Relaxed structures: Rb2LiLuCl6

The amount of Se in Rb2LiLuCl6 was varied, by putting it in place of one Cl atom in cells of 20 and 10 atoms. In each cell the atoms and the lattice relaxed.

Se substituting for Cl in Rb2LiLuCl6 (Fm-3m), 8.33% Se, spin-polarized, relaxed in r2SCAN:
20
Lattice="5.1866 -5.1278 0 5.1866 5.1278 0 0 0 10.3162" pbc="T T T"
Cl 5.193 -2.574 0
Li 0.009 0 0
Cl 2.61 0 0
Lu 5.193 0 0
Cl 7.772 0 0
Cl 5.193 2.574 0
Rb 2.607 -2.525 2.529
Rb 2.607 2.525 2.529
Cl 0.057 0 2.574
Cl 5.146 0 2.56
Cl 5.178 -2.562 5.158
Lu 0.048 0 5.158
Cl 2.624 0 5.158
Li 5.087 0 5.158
Se 7.692 0 5.158
Cl 5.178 2.562 5.158
Cl 0.057 0 7.743
Rb 2.607 -2.525 7.787
Cl 5.146 0 7.756
Rb 2.607 2.525 7.787

Se substituting for Cl in Rb2LiLuCl6 (Fm-3m), 8.33% Se, spin-polarized, relaxed in PBEsol:
20
Lattice="5.1307 -5.0746 0 5.1307 5.0746 0 0 0 10.2148" pbc="T T T"
Cl 5.139 -2.555 0
Li 0.008 0 0
Cl 2.575 0 0
Lu 5.139 0 0
Cl 7.699 0 0
Cl 5.139 2.555 0
Rb 2.582 -2.504 2.509
Cl 0.051 0 2.543
Cl 5.099 0 2.545
Rb 2.582 2.504 2.509
Cl 5.122 -2.525 5.107
Lu 0.04 0 5.107
Cl 2.597 0 5.107
Li 5.024 0 5.107
Se 7.595 0 5.107
Cl 5.122 2.525 5.107
Rb 2.582 -2.504 7.706
Cl 0.051 0 7.672
Cl 5.099 0 7.67
Rb 2.582 2.504 7.706

Se substituting for Cl in Rb2LiLuCl6 (Fm-3m), 16.7% Se, spin-polarized, relaxed in r2SCAN:
10
Lattice="0 5.1631 5.1631 5.2183 0 5.1631 5.2183 5.1631 0" pbc="T T T"
Rb 2.641 2.582 2.582
Cl 5.225 5.163 2.59
Cl 5.225 2.59 5.163
Se 2.532 5.163 5.163
Lu 5.269 5.163 5.163
Cl 7.854 5.163 5.163
Li 10.346 5.163 5.163
Cl 5.225 7.736 5.163
Cl 5.225 5.163 7.736
Rb 7.859 7.745 7.745

Se substituting for Cl in Rb2LiLuCl6 (Fm-3m), 16.7% Se, spin-polarized, relaxed in PBEsol:
10
Lattice="0 5.104 5.104 5.1577 0 5.104 5.1577 5.104 0" pbc="T T T"
Cl 5.166 5.104 2.549
Rb 2.615 2.552 2.552
Cl 5.166 2.549 5.104
Se 2.49 5.104 5.104
Lu 5.205 5.104 5.104
Cl 7.768 5.104 5.104
Li 10.218 5.104 5.104
Cl 5.166 7.659 5.104
Cl 5.166 5.104 7.659
Rb 7.772 7.656 7.656
